Relaxed structures: HgZnS2

In HgZnS2, every Hg atom was replaced by Be, Cd or Pb. Each began in the structure of HgZnS2, and the atoms and the lattice relaxed within its symmetry.

CdZnS2 (P-6m2), unstable to distortion according to a learned potential, relaxed in PBEsol (VASP):
{"group": "P-6m2", "cell": {"a": 4.199, "c": 5.639}, "sites": [["Cd", "1d", "1/3", "2/3", 0.5], ["S", "1b", 0, 0, 0.5], ["S", "1c", "1/3", "2/3", 0], ["Zn", "1a", 0, 0, 0]]}

CdZnS2 (P-6m2), held on the lattice of HgZnS2, relaxed in PBEsol (VASP):
{"group": "P-6m2", "cell": {"a": 4.17, "c": 5.954}, "sites": [["Cd", "1d", "1/3", "2/3", 0.5], ["S", "1b", 0, 0, 0.5], ["S", "1c", "1/3", "2/3", 0], ["Zn", "1a", 0, 0, 0]]}
